Crystal record: RuCoNiAl3 (P-3m1)

This crystal was derived from RuCoNiAl3 (P3m1; itself made from NiAl by substitution) by rearranging the Co and Ru atoms into a pattern of space group P-3m1.

Method
Structure relaxed by r2SCAN in the program VASP. Relaxed separately: the machine-learned potential SevenNet-l3i5.

Computing times, on virtual CPUs of a shared Intel Xeon server
Method | k-points | One run
r2SCAN (VASP) | 10×10×3 | not given
r2SCAN (GPAW) | 10×10×3 | 18 min on 8 CPUs
TPSS (Quantum ESPRESSO) | 10×10×3 | not given
SevenNet-l3i5 | n/a | under 1 s on 1 CPU
One run is the wall time to compute the 12-atom cell from scratch, at fixed geometry with those k-points, plus any analysis of its bands, orbitals and charges, which differs between methods.

The properties listed below are for a state with no moment on Co or Ni. The density of states is a broadened average over interpolated bands, and can be 20% or more from the value at the Fermi level itself. The k-mesh alone can make changes of about 3% in the density of states, so its trend here is hardly resolved.

Structure
data_RuCoNiAl3
_symmetry_space_group_name_H-M 'P-3m1'
_symmetry_Int_Tables_number 164
_cell_length_a 4.092
_cell_length_b 4.092
_cell_length_c 10.01
_cell_angle_alpha 90
_cell_angle_beta 90
_cell_angle_gamma 120
loop_
_atom_site_label
_atom_site_fract_x
_atom_site_fract_y
_atom_site_fract_z
Al1 0 0 0.2447
Al2 0.3333 0.6667 0.0814
Al3 0.6667 0.3333 0.4142
Co1 0.6667 0.3333 0.1627
Ru1 0.3333 0.6667 0.3317
Ni1 0 0 0
Ni2 0 0 0.5

Properties
Method | Formation energy (eV/atom) | Volume per atom (Å³) | Bulk modulus (GPa) | Density of states within 0.4 eV of E_F (states/eV per atom)
r2SCAN | −0.675 | 12.10 | n/a | 0.41
SevenNet-l3i5 | −0.686 | 12.38 | 181 | n/a

It has no band gap in r2SCAN, and the states at the Fermi level are mainly Co d and Ni d.

Stability
At 0 K, SevenNet-l3i5 finds no imaginary vibration in a supercell of 48 atoms.